Relaxed structures: FePdNi6

In FePdNi6, every Fe atom was replaced by Mn or Co. Each began in the structure of FePdNi6, and the atoms and the lattice relaxed within its symmetry.

FePdNi6 (P4/mmm), spin-polarized, relaxed in r2SCAN (VASP):
{"group": "P4/mmm", "cell": {"a": 3.569, "c": 7.098}, "sites": [["Fe", "1b", 0, 0, 0.5], ["Ni", "1c", 0.5, 0.5, 0], ["Ni", "1d", 0.5, 0.5, 0.5], ["Ni", "4i", 0, 0.5, 0.2603], ["Pd", "1a", 0, 0, 0]]}

MnPdNi6 (P4/mmm), spin-polarized, relaxed in r2SCAN (VASP):
{"group": "P4/mmm", "cell": {"a": 3.577, "c": 7.202}, "sites": [["Mn", "1b", 0, 0, 0.5], ["Ni", "1c", 0.5, 0.5, 0], ["Ni", "1d", 0.5, 0.5, 0.5], ["Ni", "4i", 0, 0.5, 0.2547], ["Pd", "1a", 0, 0, 0]]}

CoPdNi6 (P4/mmm), spin-polarized, relaxed in r2SCAN (VASP):
{"group": "P4/mmm", "cell": {"a": 3.577, "c": 7.0}, "sites": [["Co", "1b", 0, 0, 0.5], ["Ni", "1c", 0.5, 0.5, 0], ["Ni", "1d", 0.5, 0.5, 0.5], ["Ni", "4i", 0, 0.5, 0.2632], ["Pd", "1a", 0, 0, 0]]}
